Magnetic moments of V5CrAs4 (P4/m)

The starting structure is that of V3As2 (P4/m), with the V on one of its sites replaced by Cr.

Method
VASP relaxed the atoms and the lattice in PBE, with PBE PAW potentials (V_pv, Cr_pv, As), a 520 eV cutoff, Gaussian smearing of 0.1 eV and 3×3×8 k-points along the computed cell's own vectors. The spins are collinear and spin–orbit coupling is left out, so no moment has an orbital part. An atom's moment is the part within a sphere round it, so the atoms' moments needn't add up to the cell's. In a test, such moments on V to Ni lay typically 0.2 to 0.4 μB from measured ordered moments. In a test, a search of spin orders like the one below ended with antiparallel spins for three in four known antiferromagnets, and with parallel ones for seven in eight ferromagnets.

Computing times, on virtual CPUs of a shared Intel Xeon server
Method | k-points | Work | Runs | Total CPU time
PBE (VASP) | 3×3×8 | 1 cell of 20 atoms, relaxed | 3 | 2.7 h
A total includes any relaxation, mostly from another method's geometry, and further runs for band edges, spin states, other properties or references, whose cells and meshes can differ.

The PBE formation energy is against the pure elements, each relaxed by the same method, and has no fitted corrections. In a test on known compounds, such values lay typically 0.05 eV per atom from measured enthalpies, and over 0.18 in one case of ten. It doesn't show whether the crystal is stable against other compounds.

Structure
The crystal is tetragonal, P4/m (No. 83), with a = 9.443 Å, c = 3.319 Å. These and the sites are of the conventional cell, and the computed one has 20 atoms.

Element | Site | Position | Spin moment in PBE (μB)
V | 4k | 0.3725, 0.3174, 1/2 | 0.24
V | 4j | 0.1041, 0.2124, 0 | −0.22
V | 1b | 0, 0, 1/2 | 0.10
V | 1c | 1/2, 1/2, 0 | −0.15
Cr | 2f | 0, 1/2, 1/2 | 2.80
As | 4k | 0.2549, 0.0874, 1/2 | −0.02
As | 4j | 0.2174, 0.4538, 0 | −0.04

Results
Net spin moment of the 20-atom cell: PBE gives 5.60 μB
Formation energy: PBE gives −0.412 eV/atom
Volume: PBE gives 14.80 Å³ per atom

In PBE the state given has antiparallel spins that don't cancel, and no gap or one of under 0.1 eV. Its spins started with sizes of 2.5 μB on V and 3 μB on Cr. The crystal was first relaxed from a start with parallel spins, and one other pattern of signs was then tried at that geometry. The first state is the one given. The other had antiparallel spins that cancel, and lay 27 meV per atom of Cr above it. An order that wasn't tried may lie lower. The relaxation kept the symmetry of the atoms and their starting spins. Any distortions of under 0.02 Å were then averaged out.